Relaxed structures: Ge3Si3N8

In Ge3Si3N8, one Ge atom in 6 (site 3 of 3) was replaced by Al, In or Bi. All runs used one cell of 28 atoms, in which the atoms and the lattice relaxed.

Al substituting for Ge (site 3 of 3) in Ge3Si3N8 (Cc), 1 in 6, spin-polarized, relaxed in PBE:
28
Lattice="0.0271 0.0019 -5.794 -8.0656 -0.0082 0.0371 -4.0257 7.0335 0.0163" pbc="T T T"
Ge -8.382 1.758 -5.672
Si -5.419 5.867 -5.685
Ge -10.306 6.353 -5.746
N -4.036 6.961 -5.715
N -10.32 4.497 -5.615
N -6.942 6.742 -5.573
N -6.834 2.759 -5.507
N -5.352 4.828 -4.284
N -1.276 2.192 -4.186
N -9.436 6.944 -4.237
Si -6.627 3.652 -4.006
Si -7.786 6.461 -4.012
Ge -9.664 3.999 -3.943
N -7.967 4.733 -3.701
Al -6.338 0.677 -2.866
N -0.052 0.076 -2.836
Si -1.42 1.153 -2.811
N -6.298 2.526 -2.753
Ge -4.369 5.292 -2.79
N -2.96 0.299 -2.698
N -2.815 4.283 -2.615
N -5.418 0.056 -1.366
N -1.349 2.2 -1.403
N -5.301 4.841 -1.262
Si -3.776 0.563 -1.125
Ge -5.661 3.026 -1.101
Si -2.631 3.37 -1.132
N -3.963 2.292 -0.817

In substituting for Ge (site 3 of 3) in Ge3Si3N8 (Cc), 1 in 6, spin-polarized, relaxed in PBE:
28
Lattice="0.0332 -0.0091 -5.8265 -8.1687 -0.0169 0.0452 -4.0695 7.1252 0.0336" pbc="T T T"
Ge -8.474 1.761 -5.682
Si -5.42 5.97 -5.681
N -4.018 7.05 -5.717
N -10.48 4.48 -5.62
N -6.939 6.844 -5.594
N -6.913 2.779 -5.474
N -9.442 7.018 -4.426
N -5.437 4.91 -4.285
N -1.252 2.214 -4.179
Si -7.833 6.533 -4.064
Si -6.734 3.761 -4.008
Ge -9.782 4.016 -3.945
N -8.093 4.815 -3.756
In -6.455 0.747 -2.958
N -0.218 0.001 -2.833
Si -1.499 1.152 -2.822
Ge -4.446 5.303 -2.773
N -3.044 0.321 -2.738
N -6.395 2.773 -2.669
N -2.852 4.316 -2.616
N -1.398 2.19 -1.386
N -9.451 7.017 -1.329
N -5.294 4.905 -1.184
Si -3.806 0.546 -1.122
Si -2.686 3.37 -1.124
Ge -5.714 3.114 -1.014
N -4.032 2.288 -0.823
Ge -10.443 6.338 0.016

Bi substituting for Ge (site 3 of 3) in Ge3Si3N8 (Cc), 1 in 6, spin-polarized, relaxed in PBE:
28
Lattice="0.0731 -0.0347 -5.8668 -8.1969 -0.0028 0.1001 -4.0957 7.143 0.0918" pbc="T T T"
Ge -8.481 1.735 -5.635
N -10.484 4.484 -5.59
Si -5.373 5.965 -5.649
N -6.906 6.829 -5.595
N -12.171 7.04 -5.501
N -6.894 2.75 -5.4
N -9.367 7.061 -4.514
N -5.451 4.918 -4.237
N -9.403 2.197 -4.062
Si -7.806 6.532 -4.059
Si -6.754 3.792 -3.957
Ge -9.804 4.021 -3.903
N -8.113 4.828 -3.733
Bi -6.502 0.744 -3.07
N -3.067 0.334 -2.761
Si -1.51 1.148 -2.798
Ge -4.477 5.281 -2.707
N -6.412 2.84 -2.571
N -2.852 4.315 -2.611
N -4.384 7.099 -2.599
N -1.403 2.196 -1.364
N -9.512 7.038 -1.322
Si -3.819 0.539 -1.13
Si -2.691 3.374 -1.105
N -5.273 4.889 -1.087
Ge -5.711 3.109 -0.894
N -4.032 2.278 -0.803
Ge -10.498 6.372 0.053
